Relaxed structures: PrCu2Si2

Films of PrCu2Si2 with (100) faces were cut to different thicknesses. Each has the bulk's composition, and bare surfaces. The in-plane lattice was held at the bulk's, and all atoms relaxed.

PrCu2Si2 (I4/mmm), spin-polarized, relaxed in PBEsol (VASP):
{"group": "I4/mmm", "cell": {"a": 4.01, "c": 9.866}, "sites": [["Cu", "4d", 0, 0.5, 0.25], ["Pr", "2a", 0, 0, 0], ["Si", "4e", 0, 0, 0.3799]]}

PrCu2Si2 (I4/mmm), spin-polarized, relaxed in r2SCAN (our DFT code):
{"group": "I4/mmm", "cell": {"a": 4.064, "c": 9.952}, "sites": [["Cu", "4d", 0, 0.5, 0.25], ["Pr", "2a", 0, 0, 0], ["Si", "4e", 0, 0, 0.379]]}

The (100) surface of PrCu2Si2 (I4/mmm), 4.0 Å film, spin-polarized, relaxed in r2SCAN (our DFT code):
10
Lattice="9.9513 0 0 0 4.0643 0 0 0 15.0048" pbc="T T F"
Si 1.2 2.032 6.45
Si 8.752 2.032 6.45
Pr 4.976 2.032 6.482
Cu 2.372 0 6.697
Cu 7.579 0 6.697
Cu 2.603 2.032 8.308
Cu 7.348 2.032 8.308
Pr 0 0 8.523
Si 3.776 0 8.555
Si 6.175 0 8.555

The (100) surface of PrCu2Si2 (I4/mmm), 6.0 Å film, spin-polarized, relaxed in PBEsol (VASP):
15
Lattice="9.8659 0 0 0 4.0097 0 0 0 17.0097" pbc="T T F"
Si 1.194 2.005 6.421
Si 8.672 2.005 6.421
Pr 4.933 2.005 6.493
Cu 2.369 0 6.639
Cu 7.496 0 6.639
Pr 0 0 8.505
Si 3.759 0 8.505
Si 6.107 0 8.505
Cu 2.461 2.005 8.505
Cu 7.404 2.005 8.505
Cu 2.369 0 10.37
Cu 7.496 0 10.37
Pr 4.933 2.005 10.516
Si 1.194 2.005 10.589
Si 8.672 2.005 10.589
